Computed properties of Zr2S4Br3Cl (P1)

This crystal was built from HfS2Br2 (P-1) by replacing 25% of the Br by Cl in an ordered pattern, then replacing Hf by Zr.

Our DFT code relaxed the cell in r2SCAN+D3(BJ), with our DFT code's soft PAW datasets, plane waves to 500 eV, Gaussian smearing of 0.02 eV. A copy was also relaxed with the hybrid HSE06+D3(BJ) (our DFT code) and rVV10 (our DFT code).

Computing times, on virtual CPUs of a shared Intel Xeon server
Method | k-points | One run
r2SCAN+D3(BJ) (our DFT code) | 4×4×4 | 2.5 min on 1 CPU
r2SCAN+D3(BJ) (VASP) | 4×4×4 | not given
rVV10 (our DFT code) | 4×4×4 | 1.8 min on 1 CPU
SCAN (VASP) | 4×4×4 | not given
DD-r2SCANH (VASP) | 2×2×2 | not given
HSE06+D3(BJ) (our DFT code) | 3×3×3 | 2.7 min on 1 CPU
One run is the wall time to compute the 10-atom cell from scratch, at fixed geometry with those k-points, plus any analysis of its bands, orbitals and charges, which differs between methods. One run of DD-r2SCANH (VASP) leaves out the run for its permittivity. Semilocal runs correct the energies, forces and stresses of HSE06+D3(BJ) (our DFT code) for a coarse k-mesh, and a single run's time leaves them out.

The formation energy's elemental references include the Br2 molecule and the S8 molecule. HSE06+D3(BJ) (our DFT code): In tests on layered crystals, this functional made a layer's own lattice about 1% too small, and put the layers about 3% too close. The HSE06+D3(BJ) k-mesh is coarse, which can put its gap about 0.05 eV off.

data_Zr2S4Br3Cl
_symmetry_space_group_name_H-M 'P1'
_symmetry_Int_Tables_number 1
_cell_length_a 6.664
_cell_length_b 6.839
_cell_length_c 7.135
_cell_angle_alpha 67.32
_cell_angle_beta 69.06
_cell_angle_gamma 61.53
loop_
_atom_site_label
_atom_site_fract_x
_atom_site_fract_y
_atom_site_fract_z
S1 0.0588 0.5855 0.6888
S2 0.9508 0.4126 0.306
S3 0.2454 0.4661 0.116
S4 0.7611 0.5358 0.8756
Cl1 0.1605 0.9886 0.7737
Br1 0.8181 0.0175 0.2488
Br2 0.4128 0.8386 0.2467
Br3 0.589 0.156 0.7486
Zr1 0.1393 0.2166 0.9991
Zr2 0.8643 0.7828 0.9967

Method | Band gap (eV) | Formation energy (eV/atom) | Volume per atom (Å³) | Bulk modulus (GPa)
r2SCAN+D3(BJ) | 1.66 | −1.580 | 25.76 | n/a
HSE06+D3(BJ) | 2.26 | −1.558 | 24.45 | 26
rVV10 | 1.35 | −1.464 | 25.94 | 24

In r2SCAN+D3(BJ) the gap is indirect; the valence edge is mainly S p; the conduction edge is mainly Zr d. The hybrid DD-r2SCANH in the program VASP disagrees on the band gap, giving 3.02 eV. BEEF-vdW in the program VASP disagrees on the volume per atom, giving 28.21 Å³.

At 0 K, r2SCAN+D3(BJ) finds no imaginary vibration at the zone centre.